Relaxed structures: ZrVS4

Biaxial strain was applied to ZrVS4 in the (0001) plane. Positive strain is tensile. The atoms and the rest of the lattice relaxed, so that the only stress is the imposed one.

ZrVS4 (P-6m2), -1% biaxial strain in the (0001) plane, spin-polarized, relaxed in PBE+D3(BJ):
{"group": "P-6m2", "cell": {"a": 3.323, "c": 11.76}, "sites": [["S", "2h", "1/3", "2/3", 0.1389], ["S", "2i", "2/3", "1/3", 0.3782], ["V", "1d", "1/3", "2/3", 0.5], ["Zr", "1e", "2/3", "1/3", 0]]}

ZrVS4 (P-6m2), -0.5% biaxial strain in the (0001) plane, spin-polarized, relaxed in PBE+D3(BJ):
{"group": "P-6m2", "cell": {"a": 3.34, "c": 11.731}, "sites": [["S", "2h", "1/3", "2/3", 0.1388], ["S", "2i", "2/3", "1/3", 0.3782], ["V", "1d", "1/3", "2/3", 0.5], ["Zr", "1e", "2/3", "1/3", 0]]}

ZrVS4 (P-6m2), +0.5% biaxial strain in the (0001) plane, spin-polarized, relaxed in PBE+D3(BJ):
{"group": "P-6m2", "cell": {"a": 3.374, "c": 11.674}, "sites": [["S", "2h", "1/3", "2/3", 0.1385], ["S", "2i", "2/3", "1/3", 0.3783], ["V", "1d", "1/3", "2/3", 0.5], ["Zr", "1e", "2/3", "1/3", 0]]}

ZrVS4 (P-6m2), +1% biaxial strain in the (0001) plane, spin-polarized, relaxed in PBE+D3(BJ):
{"group": "P-6m2", "cell": {"a": 3.39, "c": 11.642}, "sites": [["S", "2h", "1/3", "2/3", 0.1384], ["S", "2i", "2/3", "1/3", 0.3783], ["V", "1d", "1/3", "2/3", 0.5], ["Zr", "1e", "2/3", "1/3", 0]]}

ZrVS4 (P-6m2), +1% biaxial strain in the (0001) plane, other dimensions held, spin-polarized, relaxed in PBE+D3(BJ):
{"group": "P-6m2", "cell": {"a": 3.39, "c": 11.702}, "sites": [["S", "2h", "1/3", "2/3", 0.1378], ["S", "2i", "2/3", "1/3", 0.3788], ["V", "1d", "1/3", "2/3", 0.5], ["Zr", "1e", "2/3", "1/3", 0]]}
